Relaxed structures: Au2In

In Au2In, every In atom was replaced by Al, Cu or Sn. Each began in the structure of Au2In, and the atoms and the lattice relaxed within its symmetry.

Au2In (I4/mcm), relaxed in LDA (GPAW):
{"group": "I4/mcm", "cell": {"a": 5.492, "c": 7.893}, "sites": [["Au", "8h", 0.1762, 0.3238, 0.5], ["In", "4a", 0, 0, 0.25]]}

Au2Al (I4/mcm), unstable to distortion according to a learned potential, relaxed in PBEsol (our DFT code):
{"group": "I4/mcm", "cell": {"a": 5.501, "c": 6.978}, "sites": [["Al", "4a", 0, 0, 0.25], ["Au", "8h", 0.1779, 0.3221, 0.5]]}

Au2Al (I4/mcm), unstable to distortion according to a learned potential, relaxed in LDA (GPAW):
{"group": "I4/mcm", "cell": {"a": 5.48, "c": 6.925}, "sites": [["Al", "4a", 0, 0, 0.25], ["Au", "8h", 0.1783, 0.3217, 0.5]]}

Au2Cu (I4/mcm), unstable to distortion according to a learned potential, relaxed in PBEsol (our DFT code):
{"group": "I4/mcm", "cell": {"a": 6.205, "c": 4.799}, "sites": [["Au", "8h", 0.1574, 0.3426, 0], ["Cu", "4a", 0, 0, 0.25]]}

Au2Cu (I4/mcm), unstable to distortion according to a learned potential, relaxed in LDA (GPAW):
{"group": "I4/mcm", "cell": {"a": 6.184, "c": 4.763}, "sites": [["Au", "8h", 0.1574, 0.3426, 0], ["Cu", "4a", 0, 0, 0.25]]}

Au2Sn (I4/mcm), relaxed in PBEsol (our DFT code):
{"group": "I4/mcm", "cell": {"a": 5.462, "c": 8.393}, "sites": [["Au", "8h", 0.1767, 0.3233, 0.5], ["Sn", "4a", 0, 0, 0.25]]}

Au2Sn (I4/mcm), relaxed in LDA (GPAW):
{"group": "I4/mcm", "cell": {"a": 5.451, "c": 8.247}, "sites": [["Au", "8h", 0.177, 0.323, 0.5], ["Sn", "4a", 0, 0, 0.25]]}

Au2Al (I4/mcm), held on the lattice of Au2In, relaxed in PBEsol (our DFT code):
{"group": "I4/mcm", "cell": {"a": 5.504, "c": 8.07}, "sites": [["Al", "4a", 0, 0, 0.25], ["Au", "8h", 0.1874, 0.3126, 0.5]]}

Au2Al (I4/mcm), held on the lattice of Au2In, relaxed in LDA (GPAW):
{"group": "I4/mcm", "cell": {"a": 5.492, "c": 7.894}, "sites": [["Al", "4a", 0, 0, 0.25], ["Au", "8h", 0.1865, 0.3135, 0.5]]}
